Orthorhombic BiSbS2I2 from first principles

The starting structure is that of SbSeI (Pnma), with half of the Sb replaced by Bi and Se replaced by S in one ordered arrangement.

How was it computed?
Quantum ESPRESSO relaxed the cell in PBE+D3(BJ), with GBRV 1.5 ultrasoft PBE pseudopotentials, cutoffs of 45 Ry for the orbitals and 360 Ry for the density, and Gaussian smearing of 0.02 eV. That geometry also served for the hybrid HSE06 (VASP).

Computing times, on virtual CPUs of a shared server
Method | k-points | One run
PBE+D3(BJ) (Quantum ESPRESSO) | 7×3×3 | 2.7 min on 6 CPUs
HSE06 (VASP) | 4×2×2 | not given
One run is the wall time to compute the 12-atom cell from scratch, at fixed geometry with those k-points, plus any analysis of its bands, orbitals and charges, which differs between methods.

Spin-orbit coupling is left out of the properties listed below, though the crystal holds Bi, I and Sb. The formation energy's elemental references include the I2 molecule and the S8 molecule.

Where are the atoms?
The crystal is orthorhombic (Pmc21). Its primitive cell in fractional coordinates:
a, b, c = 4.106, 10.13, 8.438 Å; α, β, γ = 90°, 90°, 90°
S 0 0.8001 0.1604
S 0.5 0.6977 0.8421
S 0.5 0.3023 0.3421
S 0 0.1999 0.6604
Sb 0.5 0.3696 0.6288
Sb 0.5 0.6304 0.1288
I 0 0.4254 0.9949
I 0.5 0.0875 0.01
I 0 0.5746 0.4949
I 0.5 0.9125 0.51
Bi 0 0.1234 0.3637
Bi 0 0.8766 0.8637

What does the calculation predict?
Band gap (eV): PBE+D3(BJ) gives 1.58, HSE06 gives 2.20
Formation energy (eV/atom): PBE+D3(BJ) gives −0.596
Volume per atom (Å³): PBE+D3(BJ) gives 29.25

In PBE+D3(BJ) the gap is indirect; the valence edge is mainly I p and S p; the conduction edge is mainly Bi p and Sb p. Local-orbital PBEsol+D3(BJ) in the program SIESTA disagrees on the formation energy, giving −0.759 eV/atom.

What has been measured?
A sample of this composition has been made, with a cell that fits Pnma (López-Paz et al., 2025).

What is known of its stability?
At 0 K, the machine-learned potential PET-MAD-S 1.6+D3(BJ) finds no imaginary vibration in a supercell of 24 atoms.